Relaxed structures: Ca3SnO

In Ca3SnO, one Ca atom in 21 was replaced by Sb, Ba or La. All runs used one cell of 35 atoms, in which the atoms and the lattice relaxed.

Ca3SnO (Pm-3m), relaxed in HSE12+SOC:
{"group": "Pm-3m", "cell": {"a": 4.821}, "sites": [["Ca", "3c", 0, 0.5, 0.5], ["O", "1b", 0.5, 0.5, 0.5], ["Sn", "1a", 0, 0, 0]]}

Sb substituting for Ca in Ca3SnO (Pm-3m), 1 in 21, relaxed in r2SCAN:
35
Lattice="-4.9147 -4.7666 4.8581 0.0028 9.5413 4.869 -9.844 4.7725 -0.0094" pbc="T T T"
O -2.897 2.4 2.245
Ca -5.06 2.485 2.299
O -6.928 7.143 2.251
Ca -2.357 0.173 2.404
Ca -9.864 2.395 2.44
O -7.465 2.42 2.376
Ca -2.267 4.589 2.416
Ca -7.557 4.928 2.384
Sb -9.839 7.161 3.5
Sn -9.849 0.025 4.746
Sn -4.946 0.022 4.773
Ca -7.303 2.366 4.814
Ca -7.093 7.147 4.834
Sn -4.918 9.563 4.798
Ca -7.386 11.953 4.805
Ca -7.363 -2.376 4.851
Ca -12.381 2.398 4.867
Ca -2.734 2.351 4.851
Sn -9.819 4.659 4.94
Sn -4.895 4.777 4.861
Ca -2.48 7.189 4.853
Sn -9.841 9.666 4.947
Ca -9.675 2.266 7.222
O -12.322 7.138 7.234
Ca -9.863 7.115 7.204
O -7.346 7.161 7.219
O -7.29 2.364 7.251
Ca -4.931 2.383 7.281
Ca -12.415 4.603 7.287
Ca -7.319 4.784 7.291
Ca -4.865 7.228 7.296
O -2.464 7.182 7.265
Ca -7.379 9.544 7.274
Ca -12.334 9.551 7.282
Sn -4.925 4.706 9.654

Sb substituting for Ca in Ca3SnO (Pm-3m), 1 in 21, relaxed in PBEsol:
35
Lattice="-4.8792 -4.7243 4.7979 0.0019 9.4552 4.8063 -9.7727 4.7303 -0.0091" pbc="T T T"
O -2.883 2.377 2.235
O -6.874 7.086 2.232
Ca -5.028 2.452 2.283
Ca -2.358 0.151 2.382
Ca -9.794 2.375 2.41
O -7.416 2.394 2.351
Ca -2.282 4.568 2.39
Ca -7.478 4.872 2.361
Sb -9.769 7.091 3.319
Sn -9.777 0.02 4.698
Sn -4.91 0.016 4.73
Sn -4.88 9.475 4.745
Ca -7.339 11.841 4.749
Ca -7.3 -2.358 4.801
Ca -7.261 2.348 4.758
Ca -2.677 2.331 4.781
Ca -12.293 2.379 4.812
Sn -4.863 4.734 4.801
Ca -7.082 7.088 4.766
Ca -2.452 7.121 4.793
Sn -9.751 4.637 4.866
Sn -9.77 9.549 4.874
Ca -9.604 2.265 7.143
O -12.229 7.072 7.15
Ca -9.787 7.055 7.121
O -7.297 7.097 7.137
O -7.235 2.344 7.165
Ca -4.89 2.356 7.184
Ca -12.309 4.584 7.195
Ca -7.264 4.745 7.199
O -2.446 7.115 7.175
Ca -4.837 7.155 7.193
Ca -12.242 9.462 7.191
Ca -7.329 9.453 7.186
Sn -4.887 4.679 9.544

Sb substituting for Ca in Ca3SnO (Pm-3m), 1 in 21, relaxed in r2SCAN+D3(BJ)-ATM:
35
Lattice="-4.8941 -4.7448 4.827 0.0031 9.4968 4.8374 -9.8019 4.75 -0.0093" pbc="T T T"
O -2.885 2.388 2.244
O -6.898 7.113 2.245
Ca -5.041 2.471 2.286
Ca -2.352 0.161 2.391
Ca -9.824 2.383 2.426
O -7.436 2.409 2.362
Ca -2.265 4.577 2.401
Ca -7.519 4.899 2.371
Sb -9.796 7.125 3.445
Sn -9.807 0.023 4.721
Sn -4.925 0.02 4.746
Ca -7.324 -2.367 4.825
Ca -2.717 2.341 4.809
Ca -12.336 2.386 4.84
Ca -7.274 2.355 4.783
Sn -4.876 4.755 4.828
Ca -7.068 7.117 4.795
Ca -2.468 7.154 4.821
Sn -4.894 9.519 4.77
Ca -7.354 11.896 4.775
Sn -9.78 4.641 4.906
Sn -9.798 9.613 4.912
Ca -9.632 2.26 7.177
O -7.258 2.351 7.205
Ca -4.906 2.371 7.231
Ca -12.357 4.593 7.238
Ca -7.288 4.763 7.243
O -12.267 7.102 7.188
Ca -9.816 7.083 7.159
O -7.316 7.128 7.175
O -2.453 7.149 7.221
Ca -4.848 7.191 7.246
Ca -12.28 9.504 7.235
Ca -7.347 9.498 7.229
Sn -4.903 4.687 9.595

Ba substituting for Ca in Ca3SnO (Pm-3m), 1 in 21, relaxed in r2SCAN:
35
Lattice="-4.8798 -4.8418 4.8409 -0.0012 9.683 4.8393 -9.7633 4.8436 -0.0018" pbc="T T T"
O -2.448 -2.409 2.432
Ca -2.532 -0.009 2.416
O -7.335 2.438 2.413
Ca -4.932 2.413 2.407
O -2.625 2.426 2.416
Ca -9.752 2.463 2.405
Ca -7.244 4.837 2.418
Ca -2.52 4.848 2.42
Ba -9.763 7.264 2.418
O -7.139 7.259 2.423
Ca -7.415 -2.416 4.819
Sn -9.764 0 4.816
Sn -4.905 0.039 4.798
Ca -12.105 2.421 4.826
Ca -7.322 2.422 4.84
Sn -4.882 9.684 4.839
Ca -7.331 12.11 4.823
Ca -2.538 2.422 4.853
Sn -9.739 4.804 4.881
Sn -4.879 4.843 4.863
Ca -7.228 7.259 4.86
Ca -2.434 7.258 4.855
Sn -9.764 9.731 4.888
O -12.195 7.252 7.247
Ca -9.761 7.276 7.206
Ca -9.712 2.43 7.272
O -7.308 2.405 7.266
Ca -4.891 2.38 7.274
Ca -7.307 4.833 7.265
Ca -12.112 4.852 7.263
Ca -4.884 7.25 7.313
O -7.322 7.263 7.259
Ca -12.204 9.685 7.258
Ca -7.337 9.693 7.253
Sn -4.881 4.795 9.63

Ba substituting for Ca in Ca3SnO (Pm-3m), 1 in 21, relaxed in PBEsol:
35
Lattice="-4.8405 -4.7939 4.7937 -0.0012 9.5875 4.7921 -9.6848 4.7959 -0.0018" pbc="T T T"
O -2.428 -2.386 2.407
Ca -2.506 -0.007 2.392
Ca -9.676 2.438 2.385
O -7.279 2.413 2.39
Ca -4.892 2.393 2.383
O -2.602 2.401 2.392
Ca -7.192 4.79 2.394
Ca -2.493 4.799 2.397
Ba -9.685 7.193 2.395
O -7.083 7.188 2.399
Ca -7.349 -2.393 4.773
Sn -9.685 0.002 4.769
Sn -4.865 0.036 4.754
Ca -12.016 2.397 4.78
Ca -7.263 2.398 4.792
Ca -2.51 2.398 4.804
Sn -9.66 4.759 4.831
Sn -4.84 4.794 4.816
Ca -7.177 7.188 4.812
Ca -2.415 7.187 4.807
Sn -9.685 9.632 4.837
Sn -4.843 9.588 4.792
Ca -7.272 11.99 4.776
Ca -9.682 7.202 7.14
Ca -9.634 2.403 7.201
O -7.247 2.382 7.195
Ca -4.85 2.357 7.2
Ca -12.02 4.803 7.192
Ca -7.249 4.785 7.194
O -12.098 7.181 7.178
O -7.263 7.191 7.188
Ca -4.845 7.18 7.237
Ca -12.106 9.589 7.187
Ca -7.278 9.597 7.183
Sn -4.842 4.751 9.54

Ba substituting for Ca in Ca3SnO (Pm-3m), 1 in 21, relaxed in r2SCAN+D3(BJ)-ATM:
35
Lattice="-4.8565 -4.8181 4.8168 -0.0012 9.6358 4.8152 -9.7167 4.82 -0.0018" pbc="T T T"
O -2.436 -2.397 2.419
Ca -2.517 -0.008 2.404
Ca -9.708 2.45 2.395
O -7.302 2.426 2.402
Ca -4.91 2.403 2.394
O -2.613 2.414 2.403
Ca -7.212 4.813 2.406
Ca -2.505 4.824 2.408
Ba -9.717 7.229 2.406
O -7.104 7.224 2.411
Ca -7.377 -2.405 4.795
Sn -9.718 0 4.792
Sn -4.881 0.039 4.774
Ca -12.051 2.409 4.803
Ca -7.287 2.41 4.815
Ca -2.522 2.411 4.828
Sn -4.856 4.819 4.839
Ca -7.197 7.224 4.836
Ca -2.421 7.223 4.83
Sn -4.859 9.637 4.815
Ca -7.297 12.05 4.799
Sn -9.692 4.78 4.857
Sn -9.717 9.683 4.864
Ca -9.663 2.416 7.237
O -7.271 2.394 7.229
Ca -4.866 2.369 7.236
Ca -12.056 4.828 7.227
Ca -7.272 4.809 7.229
O -12.138 7.217 7.212
Ca -9.714 7.24 7.173
O -7.287 7.228 7.223
Ca -12.146 9.638 7.222
Ca -7.302 9.646 7.217
Ca -4.86 7.215 7.273
Sn -4.858 4.772 9.582

Ba substituting for Ca in Ca3SnO (Pm-3m), 1 in 21, relaxed in HSE06:
35
Lattice="-4.8874 -4.8515 4.8512 -0.0012 9.7021 4.8492 -9.7781 4.8531 -0.0016" pbc="T T T"
O -2.453 -2.413 2.437
Ca -2.532 -0.01 2.421
O -7.343 2.444 2.418
Ca -4.933 2.417 2.414
O -2.623 2.431 2.422
Ca -9.765 2.467 2.408
Ca -7.255 4.845 2.423
Ca -2.523 4.859 2.426
Ba -9.778 7.278 2.423
O -7.156 7.273 2.427
Ca -7.425 -2.421 4.828
Sn -9.778 0 4.824
Sn -4.912 0.036 4.813
Ca -12.127 2.425 4.835
Ca -7.333 2.426 4.85
Sn -4.89 9.703 4.849
Ca -7.338 12.134 4.832
Ca -2.539 2.427 4.865
Sn -9.754 4.817 4.887
Sn -4.887 4.852 4.875
Ca -7.241 7.273 4.872
Ca -2.442 7.272 4.865
Sn -9.778 9.747 4.894
Ca -9.775 7.29 7.22
Ca -9.733 2.435 7.285
O -7.323 2.409 7.281
Ca -4.9 2.385 7.291
Ca -7.321 4.841 7.281
Ca -12.134 4.863 7.278
O -12.213 7.265 7.263
O -7.334 7.277 7.274
Ca -4.892 7.264 7.329
Ca -12.223 9.704 7.274
Ca -7.346 9.713 7.268
Sn -4.889 4.808 9.654

Ba substituting for Ca in Ca3SnO (Pm-3m), 1 in 21, relaxed in HSE12+SOC:
35
Lattice="-4.8818 -4.8462 4.8461 -0.0012 9.6915 4.844 -9.7666 4.8477 -0.0016" pbc="T T T"
O -2.45 -2.41 2.434
Ca -2.529 -0.011 2.419
O -7.334 2.441 2.416
Ca -4.927 2.415 2.412
O -2.619 2.428 2.419
Ca -9.754 2.464 2.406
Ca -7.247 4.839 2.42
Ca -2.52 4.854 2.423
Ba -9.767 7.27 2.421
O -7.148 7.265 2.424
Ca -7.416 -2.418 4.823
Sn -9.767 0 4.819
Sn -4.906 0.035 4.808
Ca -12.113 2.422 4.83
Ca -7.324 2.423 4.845
Sn -4.884 9.692 4.844
Ca -7.33 12.12 4.827
Ca -2.536 2.424 4.86
Sn -9.743 4.811 4.881
Sn -4.882 4.847 4.87
Ca -7.233 7.265 4.867
Ca -2.439 7.264 4.86
Sn -9.767 9.736 4.889
Ca -9.764 7.282 7.213
Ca -9.721 2.432 7.278
O -7.315 2.406 7.273
Ca -4.895 2.382 7.283
Ca -7.312 4.836 7.273
Ca -12.12 4.857 7.271
O -12.199 7.257 7.255
O -7.325 7.269 7.267
Ca -4.886 7.256 7.321
Ca -12.208 9.693 7.266
Ca -7.338 9.702 7.26
Sn -4.883 4.802 9.644

La substituting for Ca in Ca3SnO (Pm-3m), 1 in 21, relaxed in r2SCAN:
35
Lattice="-4.8436 -4.8286 4.8319 -0.0009 9.6555 4.8293 -9.6871 4.8286 0" pbc="T T T"
Sn -9.686 4.83 0.002
Ca -2.48 -0.029 2.409
O -12.109 2.415 2.419
Ca -9.674 2.439 2.387
O -7.259 2.416 2.412
Ca -4.863 2.392 2.417
O -2.459 2.412 2.417
Ca -7.197 4.803 2.415
Ca -2.491 4.853 2.415
La -9.687 7.242 2.415
O -7.228 7.244 2.413
Ca -7.341 -2.412 4.8
Sn -9.685 -0.001 4.821
Sn -4.85 -0.004 4.838
Ca -12.035 2.407 4.804
Ca -7.266 2.414 4.831
Sn -9.681 4.831 4.824
Sn -4.846 4.828 4.841
Ca -2.439 7.236 4.84
Sn -9.689 9.655 4.828
Sn -4.844 9.656 4.83
Ca -7.249 12.075 4.819
Ca -2.496 2.421 4.858
Ca -7.19 7.24 4.862
Ca -9.669 2.435 7.245
Ca -7.263 4.822 7.25
O -12.109 7.241 7.243
O -7.266 7.241 7.246
Ca -9.686 7.259 7.191
Ca -12.11 9.656 7.246
Ca -7.269 9.661 7.242
O -7.272 2.412 7.251
Ca -4.857 2.388 7.275
Ca -12.051 4.857 7.253
Ca -4.847 7.224 7.301

La substituting for Ca in Ca3SnO (Pm-3m), 1 in 21, relaxed in PBEsol:
35
Lattice="-4.8017 -4.7849 4.787 -0.0013 9.5695 4.7854 -9.6042 4.786 0.0002" pbc="T T T"
Sn -9.603 4.79 0.005
Ca -2.456 -0.026 2.388
O -12.005 2.394 2.397
Ca -9.593 2.417 2.367
O -7.199 2.395 2.389
Ca -4.821 2.373 2.394
O -2.438 2.391 2.394
Ca -7.139 4.763 2.392
Ca -2.466 4.807 2.394
La -9.605 7.178 2.393
O -7.167 7.179 2.392
Ca -7.274 -2.39 4.758
Sn -9.602 0.001 4.776
Sn -4.808 -0.007 4.797
Ca -11.936 2.387 4.762
Ca -7.203 2.393 4.786
Ca -2.471 2.398 4.811
Sn -9.598 4.792 4.776
Sn -4.805 4.785 4.797
Ca -7.133 7.176 4.814
Ca -2.418 7.172 4.795
Sn -9.606 9.567 4.781
Sn -4.803 9.57 4.786
Ca -7.189 11.968 4.776
Ca -9.603 7.194 7.128
Ca -9.585 2.412 7.178
O -7.208 2.391 7.184
Ca -4.814 2.369 7.206
Ca -11.951 4.812 7.185
Ca -7.2 4.78 7.183
O -12.006 7.178 7.177
O -7.204 7.178 7.179
Ca -4.805 7.161 7.23
Ca -12.006 9.571 7.179
Ca -7.208 9.575 7.175

La substituting for Ca in Ca3SnO (Pm-3m), 1 in 21, relaxed in r2SCAN+D3(BJ)-ATM:
35
Lattice="-4.8213 -4.8053 4.8084 -0.0009 9.609 4.8058 -9.6426 4.8055 0" pbc="T T T"
Sn -9.642 4.806 0.001
Ca -2.469 -0.028 2.398
O -12.053 2.403 2.407
Ca -9.631 2.427 2.377
O -7.227 2.404 2.4
Ca -4.842 2.382 2.405
O -2.452 2.4 2.405
Ca -7.164 4.781 2.403
Ca -2.479 4.829 2.403
La -9.643 7.208 2.403
O -7.192 7.209 2.402
Ca -7.307 -2.401 4.778
Sn -9.641 -0.001 4.797
Sn -4.828 -0.003 4.814
Ca -11.98 2.395 4.781
Ca -7.232 2.402 4.807
Ca -2.484 2.409 4.833
Sn -9.636 4.807 4.801
Sn -4.824 4.805 4.818
Ca -7.157 7.205 4.837
Ca -2.427 7.202 4.816
Sn -9.644 9.609 4.806
Sn -4.822 9.609 4.806
Ca -7.217 12.017 4.796
Ca -9.623 2.423 7.21
O -7.238 2.4 7.215
Ca -4.834 2.377 7.238
Ca -11.995 4.833 7.217
Ca -7.229 4.799 7.214
O -12.054 7.207 7.208
Ca -9.641 7.224 7.157
O -7.233 7.207 7.21
Ca -12.054 9.609 7.21
Ca -7.236 9.614 7.206
Ca -4.824 7.19 7.264

La substituting for Ca in Ca3SnO (Pm-3m), 1 in 21, relaxed in HSE06:
35
Lattice="-4.8499 -4.8455 4.8376 -0.0001 9.686 4.8325 -9.699 4.8436 -0.0011" pbc="T T T"
Sn -9.699 4.848 0.004
O -2.426 -2.421 2.422
Ca -7.276 0.006 2.416
Ca -2.481 -0.034 2.41
Ca -9.685 2.445 2.386
O -7.264 2.422 2.413
Ca -4.865 2.4 2.422
O -2.447 2.417 2.42
Ca -7.207 4.814 2.417
Ca -2.492 4.872 2.417
La -9.699 7.265 2.416
O -7.252 7.269 2.413
Ca -7.347 -2.421 4.804
Sn -9.697 -0.003 4.827
Sn -4.857 -0.004 4.844
Ca -12.053 2.413 4.806
Ca -7.275 2.42 4.835
Sn -9.692 4.845 4.827
Sn -4.852 4.843 4.844
Ca -2.444 7.259 4.842
Sn -9.699 9.682 4.828
Sn -4.85 9.686 4.833
Ca -7.255 12.112 4.823
Ca -2.496 2.428 4.865
Ca -7.202 7.261 4.867
Ca -9.684 2.44 7.248
O -12.123 7.261 7.249
Ca -9.696 7.284 7.195
O -7.285 2.419 7.258
Ca -4.864 2.395 7.285
Ca -7.273 4.834 7.255
Ca -12.068 4.874 7.261
Ca -4.854 7.243 7.308
O -7.275 7.263 7.252
Ca -12.124 9.685 7.251
